Relaxed structures: InGa4As5

In InGa4As5, one As atom in 15 (site 2 of 5) was replaced by C or Sb. All runs used one cell of 30 atoms, in which the atoms and the lattice relaxed.

InGa4As5 (Cm), relaxed in PBE (GPAW):
{"group": "Cm", "cell": {"a": 7.164, "b": 4.139, "c": 17.109, "beta": 98.03}, "sites": [["As", "2a", 0.0535, 0.5, 0.6599], ["As", "2a", 0.1471, 0, 0.4412], ["As", "2a", 0.2486, 0.5, 0.2457], ["As", "2a", 0.3501, 0, 0.0502], ["As", "2a", 0.4515, 0.5, 0.8547], ["Ga", "2a", 0.0007, 0, 0.0024], ["Ga", "2a", 0.1022, 0.5, 0.807], ["Ga", "2a", 0.2977, 0.5, 0.3931], ["Ga", "2a", 0.3992, 0, 0.1977], ["In", "2a", 0.1994, 0, 0.5982]]}

C substituting for As (site 2 of 5) in InGa4As5 (Cm), 1 in 15, relaxed in PBE (GPAW):
30
Lattice="6.132 -3.5403 -0.027 -0.001 -7.0823 -0.0135 2.099 -1.2118 -16.6089" pbc="T T T"
As 4.153 -9.464 -15.841
As 2.095 -5.948 -15.828
As 6.171 -5.924 -15.827
Ga 4.131 -9.463 -13.347
Ga 2.083 -5.93 -13.333
Ga 6.169 -5.922 -13.327
As 6.176 -10.64 -12.523
As 4.125 -7.112 -12.51
As 2.095 -3.57 -12.51
Ga 4.122 -7.102 -10.005
Ga 2.078 -3.561 -10.004
Ga 6.166 -3.56 -10.005
As 6.173 -8.269 -9.19
As 4.138 -4.75 -9.181
As 2.071 -1.213 -9.163
In 6.155 -7.959 -6.502
In 4.379 -4.889 -6.494
In 1.793 -1.352 -6.475
As 4.118 -9.457 -5.753
As 2.072 -5.921 -5.74
C 6.158 -5.916 -5.691
Ga 6.136 -5.904 -3.651
Ga 2.042 -5.901 -3.282
Ga 4.086 -2.359 -3.282
As 4.14 -7.057 -2.552
As 6.137 -3.598 -2.552
As 2.005 -3.518 -2.531
Ga 4.101 -7.062 -0.065
Ga 6.122 -3.562 -0.065
Ga 2.018 -3.526 -0.047

Sb substituting for As (site 2 of 5) in InGa4As5 (Cm), 1 in 15, relaxed in PBE (GPAW):
30
Lattice="6.2327 -3.5985 -0.0005 -0.0013 -7.1993 -0.0002 2.0785 -1.2 -17.0448" pbc="T T T"
Ga 2.078 -8.385 -16.977
Ga 6.221 -8.406 -16.977
Ga 4.166 -4.805 -16.977
As 2.077 -5.991 -16.172
As 6.24 -6.003 -16.181
As 4.148 -2.403 -16.172
Ga 2.078 -5.997 -13.671
Ga 6.236 -6 -13.684
Ga 4.154 -2.401 -13.671
As 4.16 -7.196 -12.873
As 2.073 -3.597 -12.866
As 6.234 -3.604 -12.873
Ga 4.157 -7.197 -10.375
Ga 2.075 -3.598 -10.37
Ga 6.233 -3.602 -10.375
As 2.088 -8.392 -9.567
As 6.232 -8.412 -9.567
As 4.145 -4.793 -9.567
In 6.232 -8.513 -6.913
In 2.176 -8.342 -6.913
In 4.058 -4.743 -6.913
As 2.078 -5.999 -5.786
Sb 6.234 -5.999 -5.797
As 4.156 -2.4 -5.786
Ga 2.077 -5.999 -3.27
Ga 4.155 -2.399 -3.27
Ga 6.232 -5.998 -3.161
As 6.232 -10.782 -2.436
As 4.141 -7.206 -2.436
As 2.089 -3.606 -2.435
